Relaxed structures: MoGeSi

One point defect at a time was put into MoGeSi: Si vacancy; Mo vacancy; Ge-on-Mo antisite. The perfect cell has 27 atoms. Its lattice was held, and the atoms relaxed.

A neutral Si vacancy in MoGeSi (I4mm), 27-atom cell, relaxed in PBE (VASP):
{"group": "I4mm", "cell": {"a": 9.833, "c": 8.087}, "sites": [["Ge", "2a", 0, 0, 0.3589], ["Ge", "8c", 0.1607, 0.1607, 0.8309], ["Ge", "8d", 0, 0.3348, 0.3329], ["Mo", "2a", 0, 0, 0.0195], ["Mo", "8c", 0.1732, 0.1732, 0.4983], ["Mo", "8d", 0, 0.3345, 0.0031], ["Si", "8c", 0.166, 0.166, 0.1658], ["Si", "8d", 0, 0.3264, 0.6592]]}

A neutral Mo vacancy in MoGeSi (I4mm), 27-atom cell, relaxed in PBE (VASP):
{"group": "I4mm", "cell": {"a": 9.833, "c": 8.087}, "sites": [["Ge", "2a", 0, 0, 0.3242], ["Ge", "8c", 0.1602, 0.1602, 0.8415], ["Ge", "8d", 0, 0.3324, 0.334], ["Mo", "8c", 0.1656, 0.1656, 0.5033], ["Mo", "8d", 0, 0.3349, 0.0036], ["Si", "2a", 0, 0, 0.6473], ["Si", "8c", 0.1713, 0.1713, 0.1608], ["Si", "8d", 0, 0.3321, 0.663]]}

A neutral Ge-on-Mo antisite in MoGeSi (I4mm), 27-atom cell, relaxed in PBE (VASP):
{"group": "I4mm", "cell": {"a": 9.833, "c": 8.087}, "sites": [["Ge", "2a", 0, 0, 0.3364], ["Ge", "2a", 0, 0, 0], ["Ge", "8c", 0.1714, 0.1714, 0.8337], ["Ge", "8d", 0, 0.3331, 0.3343], ["Mo", "8c", 0.1663, 0.1663, 0.504], ["Mo", "8d", 0, 0.3354, 0.0041], ["Si", "2a", 0, 0, 0.652], ["Si", "8c", 0.1725, 0.1725, 0.1641], ["Si", "8d", 0, 0.3326, 0.6627]]}
